Relaxed structures: ScInN2

A uniaxial stress strained ScInN2 along [1-100]. Positive strain is tensile. The atoms and the rest of the lattice relaxed, so that the only stress is the imposed one.

ScInN2 (P3m1), relaxed in AM05 (VASP):
{"group": "P3m1", "cell": {"a": 3.535, "c": 5.47}, "sites": [["In", "1c", "2/3", "1/3", 0.998], ["N", "1a", 0, 0, 0.8744], ["N", "1c", "2/3", "1/3", 0.3961], ["Sc", "1a", 0, 0, 0.4915]]}

ScInN2 (P3m1), relaxed in MS-B86bl (VASP):
{"group": "P3m1", "cell": {"a": 3.579, "c": 5.53}, "sites": [["In", "1c", "2/3", "1/3", 0.9983], ["N", "1a", 0, 0, 0.8754], ["N", "1c", "2/3", "1/3", 0.3956], ["Sc", "1a", 0, 0, 0.4907]]}

ScInN2 (P3m1), relaxed in LDA (SIESTA):
{"group": "P3m1", "cell": {"a": 3.52, "c": 5.408}, "sites": [["In", "1c", "2/3", "1/3", 0.9972], ["N", "1a", 0, 0, 0.874], ["N", "1c", "2/3", "1/3", 0.3988], ["Sc", "1a", 0, 0, 0.49]]}

ScInN2 (P3m1), -1.5% uniaxial strain along [1-100], relaxed in r2SCAN (VASP):
{"group": "Cm", "cell": {"a": 6.062, "b": 3.572, "c": 5.525, "beta": 90.04}, "sites": [["In", "2a", 0.1653, 0.5, 0.9989], ["N", "2a", 0.0018, 0, 0.8743], ["N", "2a", 0.1651, 0.5, 0.394], ["Sc", "2a", 0.0011, 0, 0.4929]]}

ScInN2 (P3m1), -1.5% uniaxial strain along [1-100], relaxed in PBEsol (Quantum ESPRESSO):
{"group": "Cm", "cell": {"a": 6.022, "b": 3.55, "c": 5.481, "beta": 90.05}, "sites": [["In", "2a", 0.1653, 0.5, 0.9988], ["N", "2a", 0.0018, 0, 0.8736], ["N", "2a", 0.1651, 0.5, 0.3952], ["Sc", "2a", 0.0011, 0, 0.4924]]}

ScInN2 (P3m1), -1.5% uniaxial strain along [1-100], relaxed in AM05 (VASP):
{"group": "Cm", "cell": {"a": 6.032, "b": 3.555, "c": 5.502, "beta": 90.05}, "sites": [["In", "2a", 0.1653, 0.5, 0.9993], ["N", "2a", 0.0018, 0, 0.8733], ["N", "2a", 0.1651, 0.5, 0.3948], ["Sc", "2a", 0.0011, 0, 0.4926]]}

ScInN2 (P3m1), -1.5% uniaxial strain along [1-100], relaxed in MS-B86bl (VASP):
{"group": "Cm", "cell": {"a": 6.105, "b": 3.595, "c": 5.574, "beta": 90.04}, "sites": [["In", "2a", 0.1643, 0.5, 0.9999], ["N", "2a", 0.0011, 0, 0.1263], ["N", "2a", 0.1661, 0.5, 0.6062], ["Sc", "2a", 0.0019, 0, 0.5077]]}

ScInN2 (P3m1), -1.5% uniaxial strain along [1-100], relaxed in LDA (SIESTA):
{"group": "Cm", "cell": {"a": 6.005, "b": 3.539, "c": 5.443, "beta": 90.04}, "sites": [["In", "2a", 0.1653, 0.5, 0.9987], ["N", "2a", 0.0018, 0, 0.8727], ["N", "2a", 0.1651, 0.5, 0.3973], ["Sc", "2a", 0.0011, 0, 0.4914]]}

ScInN2 (P3m1), -3% uniaxial strain along [1-100], relaxed in r2SCAN (VASP):
{"group": "Cm", "cell": {"a": 5.969, "b": 3.595, "c": 5.552, "beta": 90.1}, "sites": [["In", "2a", 0.1639, 0.5, 0.9999], ["N", "2a", 0.0038, 0, 0.8733], ["N", "2a", 0.1634, 0.5, 0.3928], ["Sc", "2a", 0.0023, 0, 0.4939]]}

ScInN2 (P3m1), -3% uniaxial strain along [1-100], relaxed in PBEsol (Quantum ESPRESSO):
{"group": "Cm", "cell": {"a": 5.93, "b": 3.573, "c": 5.507, "beta": 90.1}, "sites": [["In", "2a", 0.1638, 0.5, 0.9999], ["N", "2a", 0.0038, 0, 0.8726], ["N", "2a", 0.1633, 0.5, 0.394], ["Sc", "2a", 0.0024, 0, 0.4934]]}

ScInN2 (P3m1), -3% uniaxial strain along [1-100], relaxed in AM05 (VASP):
{"group": "Cm", "cell": {"a": 5.94, "b": 3.579, "c": 5.528, "beta": 90.11}, "sites": [["In", "2a", 0.1638, 0.5, 0.0004], ["N", "2a", 0.0038, 0, 0.8723], ["N", "2a", 0.1633, 0.5, 0.3937], ["Sc", "2a", 0.0024, 0, 0.4936]]}

ScInN2 (P3m1), -3% uniaxial strain along [1-100], relaxed in MS-B86bl (VASP):
{"group": "Cm", "cell": {"a": 6.012, "b": 3.617, "c": 5.602, "beta": 90.03}, "sites": [["In", "2a", 0.1635, 0.5, 0.0013], ["N", "2a", 0.0034, 0, 0.8727], ["N", "2a", 0.1638, 0.5, 0.3927], ["Sc", "2a", 0.0026, 0, 0.4933]]}

ScInN2 (P3m1), -3% uniaxial strain along [1-100], relaxed in LDA (SIESTA):
{"group": "Cm", "cell": {"a": 5.913, "b": 3.563, "c": 5.47, "beta": 90.09}, "sites": [["In", "2a", 0.1637, 0.5, 0.9998], ["N", "2a", 0.0038, 0, 0.8716], ["N", "2a", 0.1633, 0.5, 0.3961], ["Sc", "2a", 0.0025, 0, 0.4924]]}

ScInN2 (P3m1), -4.5% uniaxial strain along [1-100], relaxed in r2SCAN (VASP):
{"group": "Cm", "cell": {"a": 5.877, "b": 3.622, "c": 5.572, "beta": 90.16}, "sites": [["In", "2a", 0.1623, 0.5, 0.0008], ["N", "2a", 0.006, 0, 0.8725], ["N", "2a", 0.1613, 0.5, 0.392], ["Sc", "2a", 0.0037, 0, 0.4947]]}

ScInN2 (P3m1), -4.5% uniaxial strain along [1-100], relaxed in PBEsol (Quantum ESPRESSO):
{"group": "Cm", "cell": {"a": 5.839, "b": 3.6, "c": 5.528, "beta": 90.17}, "sites": [["In", "2a", 0.1621, 0.5, 0.0008], ["N", "2a", 0.0061, 0, 0.8719], ["N", "2a", 0.1613, 0.5, 0.3931], ["Sc", "2a", 0.0039, 0, 0.4942]]}

ScInN2 (P3m1), -4.5% uniaxial strain along [1-100], relaxed in AM05 (VASP):
{"group": "Cm", "cell": {"a": 5.848, "b": 3.605, "c": 5.548, "beta": 90.18}, "sites": [["In", "2a", 0.1622, 0.5, 0.0012], ["N", "2a", 0.0061, 0, 0.8716], ["N", "2a", 0.1612, 0.5, 0.3928], ["Sc", "2a", 0.0038, 0, 0.4944]]}

ScInN2 (P3m1), -4.5% uniaxial strain along [1-100], relaxed in MS-B86bl (VASP):
{"group": "Cm", "cell": {"a": 5.919, "b": 3.643, "c": 5.621, "beta": 90.12}, "sites": [["In", "2a", 0.1625, 0.5, 0.002], ["N", "2a", 0.0059, 0, 0.8719], ["N", "2a", 0.1612, 0.5, 0.3919], ["Sc", "2a", 0.0036, 0, 0.4941]]}

ScInN2 (P3m1), -4.5% uniaxial strain along [1-100], relaxed in LDA (SIESTA):
{"group": "Cm", "cell": {"a": 5.822, "b": 3.59, "c": 5.49, "beta": 90.14}, "sites": [["In", "2a", 0.162, 0.5, 0.0007], ["N", "2a", 0.0061, 0, 0.8709], ["N", "2a", 0.1612, 0.5, 0.3952], ["Sc", "2a", 0.004, 0, 0.4933]]}

ScInN2 (P3m1), -4.5% uniaxial strain along [1-100], other dimensions held, relaxed in r2SCAN (VASP):
{"group": "Cm", "cell": {"a": 5.877, "b": 3.553, "c": 5.492, "beta": 90.0}, "sites": [["In", "2a", 0.1632, 0.5, 0.0002], ["N", "2a", 0.0045, 0, 0.8732], ["N", "2a", 0.1629, 0.5, 0.3926], ["Sc", "2a", 0.0027, 0, 0.4939]]}

ScInN2 (P3m1), -4.5% uniaxial strain along [1-100], other dimensions held, relaxed in PBEsol (Quantum ESPRESSO):
{"group": "Cm", "cell": {"a": 5.839, "b": 3.53, "c": 5.448, "beta": 90.0}, "sites": [["In", "2a", 0.1631, 0.5, 0.0003], ["N", "2a", 0.0045, 0, 0.8725], ["N", "2a", 0.1629, 0.5, 0.3938], ["Sc", "2a", 0.0028, 0, 0.4934]]}

ScInN2 (P3m1), -4.5% uniaxial strain along [1-100], other dimensions held, relaxed in AM05 (VASP):
{"group": "Cm", "cell": {"a": 5.848, "b": 3.535, "c": 5.47, "beta": 90.0}, "sites": [["In", "2a", 0.1632, 0.5, 0.0007], ["N", "2a", 0.0045, 0, 0.8722], ["N", "2a", 0.1629, 0.5, 0.3934], ["Sc", "2a", 0.0027, 0, 0.4937]]}

ScInN2 (P3m1), -4.5% uniaxial strain along [1-100], other dimensions held, relaxed in MS-B86bl (VASP):
{"group": "Cm", "cell": {"a": 5.919, "b": 3.579, "c": 5.53, "beta": 90.0}, "sites": [["In", "2a", 0.1634, 0.5, 0.0012], ["N", "2a", 0.0044, 0, 0.8728], ["N", "2a", 0.1627, 0.5, 0.3929], ["Sc", "2a", 0.0028, 0, 0.4931]]}

ScInN2 (P3m1), -4.5% uniaxial strain along [1-100], other dimensions held, relaxed in LDA (SIESTA):
{"group": "Cm", "cell": {"a": 5.822, "b": 3.52, "c": 5.409, "beta": 90.0}, "sites": [["In", "2a", 0.1631, 0.5, 0.0001], ["N", "2a", 0.0044, 0, 0.8716], ["N", "2a", 0.1629, 0.5, 0.3959], ["Sc", "2a", 0.0029, 0, 0.4923]]}
